Relaxed structures: TiTaNbRh

Films of TiTaNbRh with (110) faces were cut to different thicknesses. Each has the bulk's composition, and bare surfaces. The in-plane lattice was held at the bulk's, and all atoms relaxed.

The (110) surface of TiTaNbRh (F-43m), 4.5 Å film, relaxed in r2SCAN (VASP):
8
Lattice="6.367 0 0 0 4.5021 0 0 0 15.2338" pbc="T T F"
Nb 4.788 0 6.426
Ti 3.135 2.251 6.533
Ta 0.063 2.251 6.625
Rh 1.564 0 6.682
Ta 3.247 0 8.609
Rh 4.748 2.251 8.552
Ti 6.319 0 8.701
Nb 1.604 2.251 8.808

The (110) surface of TiTaNbRh (F-43m), 4.5 Å film, relaxed in PBEsol (VASP):
8
Lattice="6.3162 0 0 0 4.4662 0 0 0 15.2338" pbc="T T F"
Nb 4.746 0 6.469
Ta 0.06 2.233 6.622
Ti 3.115 2.233 6.554
Rh 1.553 0 6.667
Ta 3.218 0 8.612
Rh 4.712 2.233 8.567
Ti 6.274 0 8.68
Nb 1.588 2.233 8.764

The (110) surface of TiTaNbRh (F-43m), 6.7 Å film, relaxed in r2SCAN (VASP):
12
Lattice="6.367 0 0 0 4.5021 0 0 0 17.4676" pbc="T T F"
Nb 4.787 0 6.388
Ti 3.157 2.251 6.516
Ta 0.01 2.251 6.563
Rh 1.584 0 6.655
Ta 3.23 0 8.734
Ti 6.36 0 8.734
Nb 1.579 2.251 8.734
Rh 4.776 2.251 8.734
Rh 1.584 0 10.813
Ta 0.01 2.251 10.905
Ti 3.157 2.251 10.952
Nb 4.787 0 11.079

The (110) surface of TiTaNbRh (F-43m), 6.7 Å film, relaxed in PBEsol (VASP):
12
Lattice="6.3162 0 0 0 4.4662 0 0 0 17.4676" pbc="T T F"
Nb 4.746 0 6.422
Ti 3.137 2.233 6.541
Ta 0.01 2.233 6.58
Rh 1.569 0 6.657
Ta 3.205 0 8.734
Ti 6.305 0 8.734
Nb 1.568 2.233 8.734
Rh 4.736 2.233 8.734
Rh 1.569 0 10.81
Ta 0.01 2.233 10.888
Ti 3.137 2.233 10.927
Nb 4.746 0 11.045

The (110) surface of TiTaNbRh (F-43m), 8.9 Å film, relaxed in r2SCAN (VASP):
16
Lattice="6.367 0 0 0 4.5021 0 0 0 19.7013" pbc="T T F"
Nb 4.788 0 6.354
Ti 3.161 2.251 6.522
Rh 1.58 0 6.617
Ta 0.01 2.251 6.566
Ta 3.208 0 8.678
Ti 6.361 0 8.714
Nb 1.584 2.251 8.744
Rh 4.777 2.251 8.677
Rh 1.593 0 11.024
Nb 4.768 0 10.958
Ta 0.024 2.251 11.023
Ti 3.178 2.251 10.987
Ta 3.193 0 13.135
Rh 4.763 2.251 13.085
Ti 6.344 0 13.18
Nb 1.605 2.251 13.348

The (110) surface of TiTaNbRh (F-43m), 8.9 Å film, relaxed in PBEsol (VASP):
16
Lattice="6.3162 0 0 0 4.4662 0 0 0 19.7013" pbc="T T F"
Nb 4.744 0 6.423
Rh 1.565 0 6.629
Ta 0.01 2.233 6.591
Ti 3.143 2.233 6.559
Ta 3.18 0 8.695
Ti 6.309 0 8.718
Nb 1.574 2.233 8.741
Rh 4.74 2.233 8.705
Rh 1.582 0 10.997
Nb 4.732 0 10.96
Ta 0.022 2.233 11.006
Ti 3.151 2.233 10.983
Ta 3.168 0 13.111
Ti 6.301 0 13.142
Rh 4.724 2.233 13.073
Nb 1.585 2.233 13.278
